Relaxed structures: Bi2Se3O10

In Bi2Se3O10, every Se atom was replaced by S or Te. Each began in the structure of Bi2Se3O10, and the atoms and the lattice relaxed within its symmetry.

Bi2Se3O10 (C2/c), relaxed in r2SCAN (VASP):
{"group": "C2/c", "cell": {"a": 15.956, "b": 7.554, "c": 8.079, "beta": 112.79}, "sites": [["Bi", "8f", 0.1807, 0.1513, 0.1501], ["O", "8f", 0.0193, 0.2286, 0.9329], ["O", "8f", 0.0934, 0.0125, 0.3065], ["O", "8f", 0.1293, 0.3744, 0.2648], ["O", "8f", 0.1909, 0.2705, 0.6119], ["O", "8f", 0.2057, 0.3995, 0.0181], ["Se", "4e", 0, 0.1093, 0.75], ["Se", "8f", 0.1256, 0.4274, 0.4673]]}

Bi2S3O10 (C2/c), relaxed in PBEsol (VASP):
{"group": "C2/c", "cell": {"a": 15.822, "b": 7.244, "c": 7.852, "beta": 114.24}, "sites": [["Bi", "8f", 0.176, 0.1445, 0.1444], ["O", "8f", 0.0202, 0.2298, 0.9201], ["O", "8f", 0.0844, 0.001, 0.7935], ["O", "8f", 0.1262, 0.3695, 0.2784], ["O", "8f", 0.1873, 0.2677, 0.6076], ["O", "8f", 0.2109, 0.4164, 0.0312], ["S", "4e", 0, 0.1171, 0.75], ["S", "8f", 0.1328, 0.4228, 0.4714]]}

Bi2Te3O10 (C2/c), relaxed in PBEsol (VASP):
{"group": "C2/c", "cell": {"a": 16.085, "b": 7.771, "c": 8.078, "beta": 109.68}, "sites": [["Bi", "8f", 0.188, 0.1537, 0.1559], ["O", "8f", 0.0145, 0.2322, 0.9472], ["O", "8f", 0.1022, 0.028, 0.3261], ["O", "8f", 0.1321, 0.3822, 0.2537], ["O", "8f", 0.1934, 0.2724, 0.6224], ["O", "8f", 0.2036, 0.385, 0.0051], ["Te", "4e", 0, 0.0999, 0.75], ["Te", "8f", 0.1171, 0.4361, 0.4749]]}

Bi2S3O10 (C2/c), held on the lattice of Bi2Se3O10, relaxed in r2SCAN (VASP):
{"group": "C2/c", "cell": {"a": 15.954, "b": 7.556, "c": 8.078, "beta": 112.77}, "sites": [["Bi", "8f", 0.1721, 0.1607, 0.1453], ["O", "8f", 0.0208, 0.2148, 0.913], ["O", "8f", 0.0817, 0.0055, 0.2837], ["O", "8f", 0.133, 0.3738, 0.2874], ["O", "8f", 0.1913, 0.2861, 0.6063], ["O", "8f", 0.2058, 0.4101, 0.0211], ["S", "4e", 0, 0.1053, 0.75], ["S", "8f", 0.1363, 0.427, 0.4736]]}

Bi2S3O10 (C2/c), held on the lattice of Bi2Se3O10, relaxed in PBEsol (VASP):
{"group": "C2/c", "cell": {"a": 15.879, "b": 7.514, "c": 7.989, "beta": 112.15}, "sites": [["Bi", "8f", 0.1723, 0.1578, 0.1411], ["O", "8f", 0.0204, 0.2228, 0.9155], ["O", "8f", 0.0827, 0.0004, 0.7851], ["O", "8f", 0.1303, 0.3709, 0.2871], ["O", "8f", 0.1928, 0.2843, 0.6107], ["O", "8f", 0.2086, 0.4101, 0.0211], ["S", "4e", 0, 0.1123, 0.75], ["S", "8f", 0.137, 0.4268, 0.4772]]}
